Crystal record: LaZn2In (Pmma)

The starting structure is a calculated one from the Alexandria database (agm002192994).

The geometry is from r2SCAN (our DFT code, 500 eV cutoff) under symmetry constraints. Single-point runs followed with GAM (VASP). Values from PBEsol (our DFT code) and the machine-learned potential SevenNet-l3i5 follow a separate relaxation.

Computing times, on virtual CPUs of a shared AMD EPYC server
Method | k-points | One run
r2SCAN (our DFT code) | 8×9×5 | 78 s on 1 CPU
r2SCAN (VASP) | 8×9×5 | not given
PBEsol (our DFT code) | 8×9×5 | 54 s on 1 CPU
GAM (VASP) | 8×9×5 | not given
r2SCAN+SOC (our DFT code) | 8×9×5 | 93 s on 2 CPUs
HSE06 (our DFT code) | 8×9×5 | 1.9 min on 8 CPUs
SevenNet-l3i5 | n/a | under 1 s on 1 CPU
One run is the wall time to compute the 8-atom cell from scratch, at fixed geometry with those k-points, plus any analysis of its bands, orbitals and charges, which differs between methods.

GAM is a nonseparable gradient functional of the Minnesota family, made for molecules, including those with transition metals. The density of states is a broadened average over interpolated bands, and can be 20% or more from the value at the Fermi level itself.

The crystal is orthorhombic (Pmma). Its primitive cell in JSON:
{"lattice_angstrom": [[5.3844, 0.0, 0.0], [0.0, 4.2712, 0.0], [0.0, 0.0, 7.7582]], "species": ["Zn", "Zn", "Zn", "Zn", "In", "In", "La", "La"], "fractional": [[0.5, 0.5, 0.0], [0.0, 0.5, 0.0], [0.75, 0.0, 0.9057], [0.25, 0.0, 0.0943], [0.75, 0.5, 0.6616], [0.25, 0.5, 0.3384], [0.75, 0.0, 0.3047], [0.25, 0.0, 0.6953]]}

Formation energy (eV/atom): r2SCAN gives −0.451, PBEsol gives −0.393, SevenNet-l3i5 gives −0.422
Volume per atom (Å³): r2SCAN gives 22.30, PBEsol gives 21.53, SevenNet-l3i5 gives 22.54
Density of states at E_F (states/eV per atom): r2SCAN gives 0.37, PBEsol gives 0.39, GAM gives 0.49
Highest phonon at Γ (cm⁻¹): PBEsol gives 206, SevenNet-l3i5 gives 173

It has no band gap in r2SCAN. It has none in HSE06 either.

At 0 K, PBEsol finds almost no stiffness against one strain.